Relaxed structures from a DFT study of Ge on Ta's site in LiTaO3 (R3c)

They can include metastable forms and reference structures, such as a clean host or a free molecule. Learned potentials proposed many of the starting structures, and made any amorphous part.

A periodic cell (GeLi16O48Ta15, charge +1, net moment 2 μB), relaxed in DD-RSH-CAM:
80
Lattice="5.1374 -8.8982 0 -5.1374 -8.8982 0 -5.1374 -2.9661 -9.201" pbc="T T T"
Li -7.676 -16.297 -9.183
Li -2.574 -16.326 -9.162
Li -5.142 -11.858 -9.182
Ta -5.126 -14.822 -8.485
Ta -2.557 -10.404 -8.472
Ta -5.136 -5.921 -8.467
Ta -7.766 -10.407 -8.448
O -4.108 -16.109 -7.516
O -6.747 -15.099 -7.518
O -1.615 -15.07 -7.516
O -4.542 -13.299 -7.505
O -6.728 -11.682 -7.496
O -1.532 -11.709 -7.521
O -4.194 -10.623 -7.516
O -7.132 -8.871 -7.497
O -1.932 -8.893 -7.492
O -4.108 -7.216 -7.508
O -4.528 -4.393 -7.469
O -4.246 -19.585 -7.44
Li -5.088 -17.735 -6.988
Li -7.667 -13.438 -6.967
Li -2.597 -13.371 -6.887
Li -5.154 -8.901 -6.874
Ge -0.095 -11.961 -6.409
Ta -2.557 -16.319 -6.179
Ta -5.151 -11.838 -6.187
Ta -2.573 -7.441 -6.185
O -3.607 -17.597 -5.213
O -3.148 -14.765 -5.234
O -6.231 -13.115 -5.23
O -0.977 -13.049 -5.243
O -3.56 -12.093 -5.19
O -0.698 -10.477 -5.233
O -5.757 -10.316 -5.224
O -3.592 -8.711 -5.217
O -0.931 -7.733 -5.217
O -6.077 -7.637 -5.211
O -3.138 -5.889 -5.218
O -3.657 -3.116 -5.211
Li -5.073 -14.794 -4.58
Li 0.016 -14.749 -4.638
Li -2.657 -10.394 -4.547
Li 2.559 -10.315 -4.54
Ta -2.522 -13.322 -3.922
Ta -5.138 -8.878 -3.871
Ta 0.038 -8.832 -3.824
Ta -2.51 -4.528 -3.832
O -1.629 -18.03 -2.917
O -1.518 -14.613 -2.942
O -4.15 -13.604 -2.914
O 0.968 -13.569 -2.93
O -1.955 -11.791 -2.919
O -4.114 -10.171 -2.913
O 1.016 -10.214 -2.949
O -1.597 -9.118 -2.905
O -4.511 -7.368 -2.905
O 0.657 -7.373 -2.871
O -1.521 -5.78 -2.894
O -1.956 -2.94 -2.93
Li -2.507 -16.301 -2.268
Li -5.108 -11.857 -2.307
Li 0.002 -11.873 -2.302
Li -2.573 -7.451 -2.225
Ta -0.001 -14.823 -1.59
Ta -2.554 -10.384 -1.581
Ta 2.575 -10.398 -1.583
Ta 0.036 -5.918 -1.518
O -1.024 -16.115 -0.633
O -0.601 -13.292 -0.628
O 1.563 -11.675 -0.614
O -3.573 -11.646 -0.586
O -0.939 -10.599 -0.6
O 1.972 -8.865 -0.615
O -3.174 -8.836 -0.625
O -1.012 -7.19 -0.573
O -3.536 -6.169 -0.575
O 1.653 -6.156 -0.573
O -0.594 -4.393 -0.6
O -0.936 -1.722 -0.619
Li -5.143 -8.899 -0.071

A periodic cell (GeLi16O48Ta15, net moment 1 μB), relaxed in DD-RSH-CAM:
80
Lattice="5.1374 -8.8982 0 -5.1374 -8.8982 0 -5.1374 -2.9661 -9.201" pbc="T T T"
Li -5.125 -11.875 -9.188
Li -2.595 -7.443 -9.175
Li 0.003 -11.876 -9.147
Ta -5.158 -14.844 -8.482
Ta -7.714 -10.383 -8.481
Ta -2.531 -10.407 -8.452
Ta -5.12 -5.882 -8.462
O -4.188 -19.515 -7.492
O -4.121 -16.097 -7.493
O -6.769 -15.045 -7.508
O -1.616 -15.026 -7.517
O -4.539 -13.299 -7.53
O -6.687 -11.652 -7.505
O -4.168 -10.628 -7.496
O -7.093 -8.839 -7.526
O -1.965 -8.842 -7.533
O -4.127 -7.2 -7.505
O -4.572 -4.341 -7.483
O -1.486 -11.641 -7.424
Li -2.624 -13.332 -6.998
Li -5.121 -8.898 -6.885
Li -0.022 -8.923 -6.857
Li -2.625 -4.409 -6.845
Ge 0.105 -11.754 -6.305
Ta -2.54 -16.312 -6.196
Ta -5.135 -11.876 -6.18
Ta -2.577 -7.42 -6.184
O -0.522 -10.373 -5.252
O -3.557 -3.208 -5.261
O -3.551 -17.56 -5.195
O -3.071 -14.722 -5.238
O -6.157 -13.151 -5.214
O -0.847 -13.112 -5.194
O -3.489 -12.113 -5.22
O -5.739 -10.341 -5.218
O -3.574 -8.716 -5.214
O -0.945 -7.666 -5.235
O -6.058 -7.646 -5.225
O -3.18 -5.907 -5.205
Li -2.493 -10.416 -4.687
Li 2.54 -10.402 -4.594
Li -5.093 -5.992 -4.59
Li -0.053 -5.985 -4.535
Ta -0.013 -8.951 -3.93
Ta -5.143 -8.916 -3.876
Ta -2.628 -4.406 -3.927
Ta -2.654 -13.349 -3.832
O -1.628 -18.018 -2.914
O -1.582 -14.622 -2.906
O -4.224 -13.554 -2.891
O 0.91 -13.57 -2.92
O -1.94 -11.831 -2.933
O -4.142 -10.196 -2.894
O 1.014 -10.167 -2.888
O -1.637 -9.148 -2.942
O -4.532 -7.367 -2.924
O 0.564 -7.362 -2.947
O -1.584 -5.692 -2.908
O -1.981 -2.9 -2.94
Li 0.002 -11.857 -2.296
Li -2.57 -7.405 -2.331
Li 2.515 -7.425 -2.294
Li -0.052 -2.964 -2.233
Ta -0.01 -14.834 -1.585
Ta -2.567 -10.377 -1.595
Ta 2.566 -10.392 -1.583
Ta -0.037 -5.955 -1.568
O -1.012 -16.126 -0.605
O -0.618 -13.31 -0.607
O -3.572 -11.656 -0.594
O 1.557 -11.676 -0.612
O -0.945 -10.612 -0.622
O -3.17 -8.855 -0.614
O 1.986 -8.876 -0.576
O -1.036 -7.241 -0.61
O -3.532 -6.163 -0.6
O 1.599 -6.201 -0.612
O -0.594 -4.408 -0.598
O -0.934 -1.721 -0.625
Li -2.542 -4.435 -0.005

A periodic cell (GeLi16O48Ta15, charge -1), relaxed in DD-RSH-CAM:
80
Lattice="5.1374 -8.8982 0 -5.1374 -8.8982 0 -5.1374 -2.9661 -9.201" pbc="T T T"
Li -5.139 -11.833 -9.198
Li -7.669 -7.428 -9.197
Li -2.59 -7.441 -9.199
Li 0 -11.86 -9.07
Ta -5.138 -14.831 -8.474
Ta -7.737 -10.397 -8.461
Ta -2.541 -10.403 -8.46
Ta -5.131 -5.896 -8.46
O -4.178 -19.585 -7.453
O -4.138 -16.127 -7.503
O -1.629 -15.072 -7.528
O -6.759 -15.043 -7.506
O -4.509 -13.311 -7.51
O -6.679 -11.671 -7.523
O -1.492 -11.624 -7.455
O -4.178 -10.617 -7.511
O -7.103 -8.862 -7.514
O -1.96 -8.842 -7.534
O -4.124 -7.211 -7.509
O -4.591 -4.383 -7.454
Li -2.472 -13.32 -6.86
Li -0.015 -8.988 -6.856
Li -5.137 -8.9 -6.908
Li -2.641 -4.396 -6.858
Ta -2.568 -16.316 -6.186
Ta -5.134 -11.869 -6.186
Ge 0.002 -11.864 -6.193
Ta -2.568 -7.417 -6.185
O -3.559 -17.602 -5.204
O -3.162 -14.782 -5.231
O -6.159 -13.145 -5.225
O -1.013 -13.09 -5.24
O -3.525 -12.076 -5.198
O -0.549 -10.374 -5.235
O -5.75 -10.336 -5.224
O -3.575 -8.712 -5.219
O -0.945 -7.665 -5.227
O -6.076 -7.639 -5.218
O -3.182 -5.907 -5.209
O -3.571 -3.232 -5.233
Li -0.011 -14.773 -4.643
Li -2.513 -10.394 -4.631
Li 2.528 -10.421 -4.641
Li 0.005 -5.933 -4.546
Ta -2.506 -13.325 -3.929
Ta -0.011 -8.963 -3.926
Ta -5.139 -8.899 -3.881
Ta -2.618 -4.408 -3.926
O -1.619 -18.014 -2.907
O -1.531 -14.636 -2.933
O -4.152 -13.597 -2.93
O 0.947 -13.577 -2.895
O -1.954 -11.821 -2.896
O -4.135 -10.191 -2.905
O 1.016 -10.19 -2.893
O -1.635 -9.148 -2.934
O -4.513 -7.381 -2.909
O 0.581 -7.399 -2.932
O -1.56 -5.701 -2.929
O -1.961 -2.904 -2.937
Li 0.001 -11.867 -2.291
Li -2.535 -7.391 -2.288
Li 2.532 -7.4 -2.286
Li 0.008 -3.005 -2.291
Ta -0.003 -14.837 -1.586
Ta -2.566 -10.376 -1.585
Ta 2.575 -10.388 -1.584
Ta 0 -5.933 -1.612
O -1.006 -16.126 -0.607
O -0.612 -13.306 -0.615
O -3.572 -11.65 -0.586
O 1.565 -11.677 -0.611
O -0.942 -10.603 -0.609
O -3.183 -8.857 -0.608
O 1.979 -8.874 -0.589
O -1.036 -7.206 -0.624
O -3.535 -6.167 -0.583
O 1.622 -6.196 -0.623
O -0.58 -4.398 -0.623
O -0.94 -1.71 -0.605

A periodic cell (GeLi16O48Ta15, charge -3), relaxed in DD-RSH-CAM:
80
Lattice="5.1374 -8.8982 0 -5.1374 -8.8982 0 -5.1374 -2.9661 -9.201" pbc="T T T"
Li 0.005 -11.867 -8.804
Ta -5.137 -14.842 -8.483
Ta -7.699 -10.356 -8.477
Ta -2.6 -10.411 -8.479
Ta -5.103 -5.956 -8.477
O -4.176 -19.296 -7.693
O -1.752 -11.779 -7.679
O -4.344 -4.533 -7.683
O -4.107 -16.117 -7.521
O -6.754 -15.089 -7.523
O -1.605 -15.06 -7.485
O -4.541 -13.304 -7.531
O -6.708 -11.669 -7.476
O -4.247 -10.591 -7.529
O -1.953 -8.883 -7.488
O -7.036 -8.827 -7.532
O -4.118 -7.293 -7.525
Li -5.136 -8.908 -6.933
Li -2.407 -13.33 -6.826
Li -0.048 -9.068 -6.831
Li -2.676 -4.343 -6.824
Ta -2.586 -16.309 -6.181
Ta -5.135 -11.907 -6.183
Ta -2.541 -7.417 -6.181
Ge 0.003 -11.888 -5.974
O -3.572 -17.632 -5.23
O -3.225 -14.83 -5.204
O -6.085 -13.192 -5.198
O -3.492 -12.09 -5.228
O -5.729 -10.355 -5.205
O -3.573 -8.701 -5.199
O -6.09 -7.659 -5.201
O -0.946 -7.587 -5.194
O -3.193 -5.892 -5.233
O -1.052 -13.344 -5.118
O -0.741 -10.212 -5.115
O -3.329 -3.163 -5.12
Li -7.701 -10.4 -4.614
Li -2.561 -10.393 -4.618
Li -5.135 -5.947 -4.613
Li 0.007 -5.941 -4.514
Ta -2.513 -13.351 -3.882
Ta -0.018 -8.954 -3.885
Ta -5.139 -8.91 -3.901
Ta -2.602 -4.421 -3.883
O -1.617 -18.057 -2.929
O -4.213 -13.583 -2.95
O 0.918 -13.569 -2.924
O -1.923 -11.813 -2.927
O -4.106 -10.181 -2.924
O 1.014 -10.232 -2.923
O -4.546 -7.371 -2.934
O 0.63 -7.361 -2.942
O -1.539 -5.764 -2.944
O -1.601 -14.655 -2.823
O -1.606 -9.088 -2.822
O -1.921 -2.967 -2.829
Li 0.001 -11.877 -2.269
Li -2.505 -7.375 -2.237
Li 2.496 -7.407 -2.239
Li 0.018 -3.051 -2.241
Ta 0.002 -14.872 -1.569
Ta -2.584 -10.373 -1.572
Ta 2.595 -10.383 -1.573
Ta 0.008 -5.942 -1.638
O -3.575 -11.745 -0.707
O 1.905 -8.828 -0.716
O -0.996 -7.236 -0.657
O 1.632 -6.155 -0.658
O -3.446 -6.135 -0.715
O -0.614 -4.423 -0.655
O -0.992 -16.121 -0.594
O -0.584 -13.317 -0.607
O 1.555 -11.663 -0.602
O -0.952 -10.634 -0.603
O -3.166 -8.877 -0.602
O -0.958 -1.721 -0.598
Li -0.022 -8.871 -0.025
Li -2.506 -4.455 -0.015
Li 2.552 -4.507 -0.015

A periodic cell (GeLi16O48Ta15, charge +1), relaxed in DD-RSH-CAM:
80
Lattice="5.1374 -8.8982 0 -5.1374 -8.8982 0 -5.1374 -2.9661 -9.201" pbc="T T T"
Li -2.662 -16.334 -9.157
Li -5.094 -11.905 -9.154
Li -2.553 -7.445 -9.157
Ta -5.215 -6.115 -8.573
Ta -5.158 -14.822 -8.464
Ta -7.689 -10.399 -8.458
Ta -2.53 -10.368 -8.456
O -1.95 -8.785 -7.559
O -4.142 -16.107 -7.481
O -1.669 -15.109 -7.542
O -6.772 -15.035 -7.497
O -4.506 -13.288 -7.528
O -6.663 -11.666 -7.482
O -1.414 -11.518 -7.496
O -4.155 -10.618 -7.485
O -7.116 -8.873 -7.495
O -4.149 -7.27 -7.504
O -4.176 -19.508 -7.448
O -4.669 -4.555 -7.274
Li -2.385 -13.276 -6.961
Li -5.171 -17.7 -6.907
Li -5.138 -8.938 -6.833
Li -2.561 -4.433 -6.765
Ta -2.571 -16.307 -6.164
Ta -5.091 -11.88 -6.186
Ge 0.166 -11.568 -6.184
Ta -2.587 -7.421 -6.183
O -0.373 -13.311 -6.091
O -3.596 -17.585 -5.19
O -3.088 -14.736 -5.18
O -6.117 -13.143 -5.199
O -3.403 -12.141 -5.229
O -5.685 -10.35 -5.205
O -3.574 -8.701 -5.195
O -6.079 -7.667 -5.218
O -0.956 -7.688 -5.22
O -3.135 -5.867 -5.224
O -3.47 -3.104 -5.231
O -0.615 -10.396 -5.142
Li -5.06 -5.979 -4.663
Li -7.671 -10.368 -4.595
Li -2.541 -10.421 -4.606
Li -0.154 -5.995 -4.628
Ta -5.142 -8.901 -3.867
Ta -0.019 -8.94 -3.884
Ta -2.606 -4.379 -3.908
Ta -2.772 -13.344 -3.757
O -1.548 -14.563 -2.976
O -1.619 -18.027 -2.897
O 0.921 -13.545 -2.943
O -1.985 -11.836 -2.912
O -4.133 -10.187 -2.877
O 1.009 -10.157 -2.859
O -1.638 -9.134 -2.887
O -4.527 -7.347 -2.935
O 0.585 -7.345 -2.934
O -1.581 -5.711 -2.919
O -1.957 -2.893 -2.905
O -4.305 -13.493 -2.816
Li -2.617 -7.387 -2.376
Li -0.03 -11.853 -2.26
Li 2.595 -7.422 -2.258
Li -0.087 -2.87 -2.309
Ta 0.007 -14.808 -1.599
Ta -2.585 -10.366 -1.552
Ta 2.554 -10.385 -1.552
Ta -0.055 -6.045 -1.587
O -1.052 -16.084 -0.676
O -0.598 -13.288 -0.617
O 1.545 -11.673 -0.6
O -0.958 -10.613 -0.604
O -3.223 -8.884 -0.55
O 1.991 -8.852 -0.572
O -1.041 -7.295 -0.596
O -3.533 -6.188 -0.596
O 1.573 -6.161 -0.632
O -0.703 -4.484 -0.582
O -0.942 -1.739 -0.583
O -3.612 -11.652 -0.534
Li 5.059 -8.862 0

A periodic cell (GeLi16O48Ta15, charge +2, atomic moments summing to 0.9 μB), relaxed in r2SCAN:
80
Lattice="5.1374 -8.8982 0 -5.1374 -8.8982 0 -5.1374 -2.9661 -9.201" pbc="T T T"
Li -2.562 -16.303 -9.162
Li -5.112 -11.949 -9.152
Li -2.591 -7.373 -9.119
Ta -5.164 -14.855 -8.48
Ta -7.688 -10.387 -8.475
Ta -2.645 -10.341 -8.518
Ta -5.142 -5.857 -8.475
O -4.261 -19.354 -7.562
O -4.594 -4.231 -7.553
O -4.115 -16.095 -7.476
O -6.805 -15.042 -7.516
O -1.641 -14.991 -7.52
O -4.578 -13.275 -7.526
O -1.744 -11.76 -7.475
O -4.26 -10.596 -7.516
O -1.967 -8.855 -7.53
O -7.05 -8.834 -7.521
O -4.141 -7.172 -7.488
O -6.804 -11.708 -7.409
Li -2.726 -13.402 -6.994
Li -2.624 -4.489 -6.974
Li -5.129 -8.88 -6.856
Li -5.155 -17.673 -6.844
Ge -0.189 -11.553 -6.649
Ta -2.5 -16.316 -6.193
Ta -5.165 -11.871 -6.167
Ta -2.592 -7.418 -6.175
O -0.619 -10.299 -5.359
O -0.917 -7.62 -5.251
O -3.537 -17.565 -5.198
O -3.053 -14.685 -5.235
O -6.167 -13.18 -5.151
O 0.18 -12.698 -5.163
O -3.474 -12.114 -5.211
O -5.794 -10.336 -5.21
O -3.573 -8.752 -5.213
O -6.015 -7.614 -5.217
O -3.18 -5.882 -5.17
O -3.722 -3.308 -5.023
Li -5.101 -14.937 -4.678
Li -2.5 -10.415 -4.662
Li -2.516 -19.115 -4.459
Li -5.024 -6.061 -4.403
Ta -5.127 -8.935 -3.876
Ta -0.013 -8.929 -3.945
Ta -2.764 -13.362 -3.765
Ta -2.475 -4.591 -3.744
O -1.547 -14.604 -2.96
O -1.91 -11.837 -2.972
O 1.01 -10.25 -2.973
O -1.651 -9.15 -2.97
O -1.658 -18.033 -2.941
O -4.336 -13.531 -2.861
O -4.15 -10.237 -2.88
O -4.529 -7.388 -2.895
O 0.613 -7.377 -2.935
O -1.95 -2.952 -2.929
O 0.971 -13.611 -2.849
O -1.591 -5.927 -2.802
Li -2.574 -16.348 -2.367
Li 0.003 -11.905 -2.293
Li -2.636 -7.534 -2.266
Li -0.073 -2.914 -2.181
Ta -2.535 -10.401 -1.604
Ta 2.513 -10.393 -1.592
Ta -0.011 -14.844 -1.538
Ta -0.035 -6.002 -1.502
O -0.94 -1.726 -0.678
O -1.027 -16.184 -0.613
O -0.669 -13.314 -0.593
O -3.57 -11.669 -0.59
O 1.55 -11.712 -0.608
O -0.907 -10.606 -0.637
O 1.901 -8.857 -0.631
O -3.153 -8.839 -0.647
O -3.499 -6.153 -0.588
O 1.664 -6.121 -0.631
O -0.625 -4.438 -0.571
O -0.959 -7.323 -0.512
Li -5.109 -8.939 -0.391
